Relaxed structures: WTe2

Biaxial strain was applied to a sheet of WTe2 in its plane. Positive strain is tensile. Only the atoms relaxed in the strained cells.

A sheet of WTe2, +1% biaxial strain in its plane, relaxed in PBEsol (VASP):
3
Lattice="3.5302 0 0 -1.7651 3.0572 0 0 0 16.6455" pbc="T T F"
Te 1.765 1.019 6.523
W 0 2.038 8.323
Te 1.765 1.019 10.122

A sheet of WTe2, +2% biaxial strain in its plane, relaxed in PBEsol (VASP):
3
Lattice="3.5652 0 0 -1.7826 3.0875 0 0 0 16.6455" pbc="T T F"
Te 1.783 1.029 6.537
W 0 2.058 8.323
Te 1.783 1.029 10.108

A sheet of WTe2, +3% biaxial strain in its plane, relaxed in PBEsol (VASP):
3
Lattice="3.6001 0 0 -1.8001 3.1178 0 0 0 16.6455" pbc="T T F"
Te 1.8 1.039 6.551
W 0 2.079 8.323
Te 1.8 1.039 10.095
